Relaxed structures: TiMo6Co

One point defect at a time was put into TiMo6Co: Mo vacancy (next to 3 Co, 10 Mo and 1 Ti); Ti-on-Mo antisite (next to 3 Co, 10 Mo and 1 Ti); Mo vacancy (next to 1 Co, 10 Mo and 3 Ti). The perfect cell has 24 atoms. Its lattice was held, and the atoms relaxed.

TiMo6Co (C2/m), spin-polarized, relaxed in r2SCAN:
{"group": "C2/m", "cell": {"a": 9.829, "b": 3.135, "c": 8.811, "beta": 116.67}, "sites": [["Co", "2c", 0, 0, 0.5], ["Mo", "4i", 0.0039, 0.5, 0.7441], ["Mo", "4i", 0.247, 0, 0.8702], ["Mo", "4i", 0.2474, 0, 0.3764], ["Ti", "2a", 0, 0, 0]]}

TiMo6Co (C2/m), spin-polarized, relaxed in PBEsol:
{"group": "C2/m", "cell": {"a": 9.731, "b": 3.117, "c": 8.718, "beta": 116.58}, "sites": [["Co", "2c", 0, 0, 0.5], ["Mo", "4i", 0.0041, 0.5, 0.7444], ["Mo", "4i", 0.2468, 0, 0.3771], ["Mo", "4i", 0.2478, 0, 0.8699], ["Ti", "2a", 0, 0, 0]]}

A neutral Mo vacancy (next to 3 Co, 10 Mo and 1 Ti) in TiMo6Co (C2/m), 24-atom cell, spin-polarized, relaxed in r2SCAN:
23
Lattice="4.9142 -4.7032 -0.0313 -4.9142 -4.7032 0.0313 3.905 0 -7.8984" pbc="T T T"
Ti 3.898 0 -7.882
Mo 5.885 -4.703 -6.893
Mo 0.975 -6.264 -6.833
Mo 0.975 -3.142 -6.833
Mo 2.827 -4.703 -5.855
Mo 2.876 -7.85 -5.848
Mo 2.876 -1.557 -5.848
Mo 4.857 -6.289 -4.947
Mo 4.857 -3.118 -4.947
Co 1.975 -6.322 -3.931
Co -2.941 -4.703 -3.926
Co 1.975 -3.085 -3.931
Mo -0.952 -6.224 -2.995
Mo 3.96 -4.703 -2.99
Mo -0.952 -3.182 -2.995
Mo 1.02 -4.703 -2.079
Mo 1.024 -7.836 -2.031
Mo 1.024 -1.571 -2.031
Mo 2.938 -6.279 -1.046
Mo -1.989 -4.703 -1.006
Mo 2.938 -3.128 -1.046
Ti 0.002 -6.27 -0.002
Ti 0.002 -3.137 -0.002

A neutral Mo vacancy (next to 3 Co, 10 Mo and 1 Ti) in TiMo6Co (C2/m), 24-atom cell, spin-polarized, relaxed in PBEsol:
23
Lattice="4.8652 -4.6748 -0.0262 -4.8652 -4.6748 0.0262 3.8583 0 -7.8179" pbc="T T T"
Ti 8.713 -4.675 -7.83
Mo 5.787 -4.675 -6.833
Mo 0.947 -6.227 -6.746
Mo 0.947 -3.122 -6.746
Mo 2.836 -7.826 -5.81
Mo 2.746 -4.675 -5.764
Mo 2.836 -1.524 -5.81
Mo 4.781 -6.246 -4.891
Mo 4.781 -3.103 -4.891
Co 1.991 -6.423 -3.867
Co -2.912 -4.675 -3.889
Co 1.991 -2.926 -3.867
Mo -0.908 -6.178 -2.988
Mo 3.916 -4.675 -2.959
Mo -0.908 -3.172 -2.988
Mo 1.028 -4.675 -2.088
Mo 1.005 -7.805 -2.001
Mo 1.005 -1.545 -2.001
Mo 2.908 -6.249 -1.043
Mo -1.956 -4.675 -0.995
Mo 2.908 -3.101 -1.043
Ti -0.005 -6.226 -0.001
Ti -0.005 -3.124 -0.001

A neutral Ti-on-Mo antisite (next to 3 Co, 10 Mo and 1 Ti) in TiMo6Co (C2/m), 24-atom cell, spin-polarized, relaxed in r2SCAN:
24
Lattice="4.9142 -4.7032 -0.0313 -4.9142 -4.7032 0.0313 3.905 0 -7.8984" pbc="T T T"
Ti -1.009 -4.703 -7.85
Mo 0.989 -6.284 -6.874
Mo 5.879 -4.703 -6.885
Mo 0.989 -3.123 -6.874
Mo 2.864 -7.833 -5.864
Mo 2.861 -4.703 -5.882
Mo 2.864 -1.573 -5.864
Mo 4.864 -6.282 -4.938
Ti 0.002 -4.703 -4.894
Mo 4.864 -3.124 -4.938
Co 1.945 -6.279 -3.947
Co -2.945 -4.703 -3.923
Co 1.945 -3.127 -3.947
Mo 3.942 -4.703 -3.004
Mo -0.981 -6.28 -2.941
Mo -0.981 -3.127 -2.941
Mo 1.026 -7.842 -2.032
Mo 1.02 -4.703 -2.037
Mo 1.026 -1.564 -2.032
Mo 2.938 -6.271 -1.044
Mo -1.984 -4.703 -1.012
Mo 2.938 -3.136 -1.044
Ti 0.011 -6.269 -0.001
Ti 0.011 -3.137 -0.001

A neutral Ti-on-Mo antisite (next to 3 Co, 10 Mo and 1 Ti) in TiMo6Co (C2/m), 24-atom cell, spin-polarized, relaxed in PBEsol:
24
Lattice="4.8652 -4.6748 -0.0262 -4.8652 -4.6748 0.0262 3.8583 0 -7.8179" pbc="T T T"
Ti -1.005 -4.675 -7.774
Mo 0.962 -6.242 -6.801
Mo 5.811 -4.675 -6.808
Mo 0.962 -3.107 -6.801
Mo 2.833 -7.786 -5.808
Mo 2.832 -4.675 -5.826
Mo 2.833 -1.563 -5.808
Mo 4.803 -6.243 -4.882
Mo 4.803 -3.106 -4.882
Ti -0.015 -4.675 -4.839
Co 1.912 -6.232 -3.912
Co -2.916 -4.675 -3.894
Co 1.912 -3.118 -3.912
Mo 3.914 -4.675 -2.969
Mo -0.969 -6.238 -2.921
Mo -0.969 -3.111 -2.921
Mo 1.014 -7.794 -2.009
Mo 1.011 -4.675 -2.008
Mo 1.014 -1.555 -2.009
Mo 2.916 -6.233 -1.032
Mo -1.956 -4.675 -1.006
Mo 2.916 -3.116 -1.032
Ti 0.012 -6.232 0
Ti 0.012 -3.118 0

A neutral Mo vacancy (next to 1 Co, 10 Mo and 3 Ti) in TiMo6Co (C2/m), 24-atom cell, spin-polarized, relaxed in r2SCAN:
23
Lattice="4.9142 -4.7032 -0.0313 -4.9142 -4.7032 0.0313 3.905 0 -7.8984" pbc="T T T"
Mo 0.963 -6.276 -6.864
Mo 5.857 -4.703 -6.901
Mo 0.963 -3.13 -6.864
Mo 2.853 -7.833 -5.9
Mo 2.853 -1.573 -5.9
Mo 2.853 -4.703 -5.818
Mo 4.868 -6.296 -4.929
Mo -0.058 -4.703 -4.924
Mo 4.868 -3.11 -4.929
Co 1.981 -6.302 -3.933
Co -2.953 -4.703 -3.908
Co 1.981 -3.105 -3.933
Mo 3.962 -4.703 -2.969
Mo -0.934 -6.264 -2.94
Mo -0.934 -3.142 -2.94
Mo 1.041 -4.703 -2.055
Mo 1.072 -7.871 -2.018
Mo 1.072 -1.536 -2.018
Mo 2.924 -6.274 -1.05
Mo 2.924 -3.132 -1.05
Ti -0.056 -6.228 -0.021
Ti -4.896 -4.703 0.027
Ti -0.056 -3.178 -0.021

A neutral Mo vacancy (next to 1 Co, 10 Mo and 3 Ti) in TiMo6Co (C2/m), 24-atom cell, spin-polarized, relaxed in PBEsol:
23
Lattice="4.8652 -4.6748 -0.0262 -4.8652 -4.6748 0.0262 3.8583 0 -7.8179" pbc="T T T"
Mo 0.938 -6.24 -6.798
Mo 5.772 -4.675 -6.839
Mo 0.938 -3.109 -6.798
Mo 2.816 -7.799 -5.848
Mo 2.816 -1.551 -5.848
Mo 2.807 -4.675 -5.72
Mo 4.799 -6.268 -4.882
Mo -0.044 -4.675 -4.876
Mo 4.799 -3.082 -4.882
Co 1.986 -6.379 -3.877
Co 6.781 -4.675 -3.928
Co 1.986 -2.971 -3.877
Mo -0.896 -6.22 -2.916
Mo 3.91 -4.675 -2.942
Mo -0.896 -3.129 -2.916
Mo 1.054 -4.675 -2.056
Mo 1.049 -7.834 -1.985
Mo 1.049 -1.515 -1.985
Mo 2.893 -6.24 -1.041
Mo 2.893 -3.11 -1.041
Ti -0.067 -6.18 -0.024
Ti -4.853 -4.675 0.021
Ti -0.067 -3.17 -0.024
